Relaxed structures: Hf4TiN5

In Hf4TiN5, one Hf atom in 20 (site 2 of 2) was replaced by Zr or Nb. All runs used one cell of 50 atoms, in which the atoms and the lattice relaxed.

Hf4TiN5 (I4/mmm), relaxed in r2SCAN:
{"group": "I4/mmm", "cell": {"a": 3.165, "c": 22.473}, "sites": [["Hf", "4e", 0, 0, 0.0956], ["Hf", "4e", 0, 0, 0.2994], ["N", "2a", 0, 0, 0], ["N", "4e", 0, 0, 0.1977], ["N", "4e", 0, 0, 0.4014], ["Ti", "2b", 0, 0, 0.5]]}

Zr substituting for Hf (site 2 of 2) in Hf4TiN5 (I4/mmm), 1 in 20, relaxed in PBEsol:
{"group": "I4", "cell": {"a": 7.047, "c": 22.301}, "sites": [["Hf", "2a", 0, 0, 0.1004], ["Hf", "2a", 0, 0, 0.4999], ["Hf", "2a", 0, 0, 0.7033], ["Hf", "8c", 0.0998, 0.7001, 0.9998], ["Hf", "8c", 0.1001, 0.6999, 0.6001], ["Hf", "8c", 0.1002, 0.7, 0.2038], ["Hf", "8c", 0.1015, 0.6998, 0.3961], ["N", "2a", 0, 0, 0.2022], ["N", "2a", 0, 0, 0.3979], ["N", "2a", 0, 0, 0.6012], ["N", "2a", 0, 0, 0.7991], ["N", "2a", 0, 0, 0.9998], ["N", "8c", 0.0999, 0.7001, 0.3], ["N", "8c", 0.0999, 0.7002, 0.4985], ["N", "8c", 0.0999, 0.7, 0.1014], ["N", "8c", 0.1, 0.6998, 0.7021], ["N", "8c", 0.1009, 0.6962, 0.8979], ["Ti", "2a", 0, 0, 0.2999], ["Ti", "8c", 0.0986, 0.702, 0.8001], ["Zr", "2a", 0, 0, 0.8965]]}

Zr substituting for Hf (site 2 of 2) in Hf4TiN5 (I4/mmm), 1 in 20, relaxed in r2SCAN:
{"group": "I4", "cell": {"a": 7.082, "c": 22.475}, "sites": [["Hf", "2a", 0, 0, 0.0999], ["Hf", "2a", 0, 0, 0.5004], ["Hf", "2a", 0, 0, 0.7037], ["Hf", "8c", 0.0998, 0.7001, 0.0005], ["Hf", "8c", 0.1001, 0.6999, 0.5995], ["Hf", "8c", 0.1004, 0.7, 0.2045], ["Hf", "8c", 0.102, 0.6996, 0.3955], ["N", "2a", 0, 0, 0.2016], ["N", "2a", 0, 0, 0.3985], ["N", "2a", 0, 0, 0.6019], ["N", "2a", 0, 0, 0.7987], ["N", "2a", 0, 0, 0.9992], ["N", "8c", 0.0992, 0.7003, 0.3], ["N", "8c", 0.0999, 0.7, 0.1022], ["N", "8c", 0.1, 0.7002, 0.4978], ["N", "8c", 0.1001, 0.6997, 0.7015], ["N", "8c", 0.1012, 0.6953, 0.8986], ["Ti", "2a", 0, 0, 0.2999], ["Ti", "8c", 0.0974, 0.7034, 0.8002], ["Zr", "2a", 0, 0, 0.8959]]}

Nb substituting for Hf (site 2 of 2) in Hf4TiN5 (I4/mmm), 1 in 20, relaxed in PBEsol:
{"group": "I4", "cell": {"a": 7.039, "c": 22.256}, "sites": [["Hf", "2a", 0, 0, 0.1005], ["Hf", "2a", 0, 0, 0.4998], ["Hf", "2a", 0, 0, 0.7033], ["Hf", "8c", 0.0999, 0.7008, 0.9994], ["Hf", "8c", 0.1008, 0.6999, 0.2038], ["Hf", "8c", 0.1009, 0.6995, 0.6001], ["Hf", "8c", 0.1056, 0.6982, 0.396], ["N", "2a", 0, 0, 0.202], ["N", "2a", 0, 0, 0.3981], ["N", "2a", 0, 0, 0.6014], ["N", "2a", 0, 0, 0.7995], ["N", "2a", 0, 0, 0.999], ["N", "8c", 0.0992, 0.6999, 0.3001], ["N", "8c", 0.0998, 0.6997, 0.4984], ["N", "8c", 0.0999, 0.6998, 0.1012], ["N", "8c", 0.1, 0.6996, 0.7025], ["N", "8c", 0.1014, 0.6962, 0.8978], ["Nb", "2a", 0, 0, 0.8956], ["Ti", "2a", 0, 0, 0.3001], ["Ti", "8c", 0.096, 0.7064, 0.8008]]}

Nb substituting for Hf (site 2 of 2) in Hf4TiN5 (I4/mmm), 1 in 20, relaxed in r2SCAN:
{"group": "I4", "cell": {"a": 7.076, "c": 22.424}, "sites": [["Hf", "2a", 0, 0, 0.1002], ["Hf", "2a", 0, 0, 0.5001], ["Hf", "2a", 0, 0, 0.7033], ["Hf", "8c", 0.0999, 0.7007, 0.0001], ["Hf", "8c", 0.1012, 0.6994, 0.5995], ["Hf", "8c", 0.1013, 0.6998, 0.2044], ["Hf", "8c", 0.1084, 0.6975, 0.3955], ["N", "2a", 0, 0, 0.2016], ["N", "2a", 0, 0, 0.3986], ["N", "2a", 0, 0, 0.6019], ["N", "2a", 0, 0, 0.7984], ["N", "2a", 0, 0, 0.9984], ["N", "8c", 0.0986, 0.7002, 0.3001], ["N", "8c", 0.0998, 0.6998, 0.4976], ["N", "8c", 0.0999, 0.6997, 0.1019], ["N", "8c", 0.1002, 0.6992, 0.702], ["N", "8c", 0.102, 0.6934, 0.8985], ["Nb", "2a", 0, 0, 0.8943], ["Ti", "2a", 0, 0, 0.3002], ["Ti", "8c", 0.0947, 0.7077, 0.801]]}
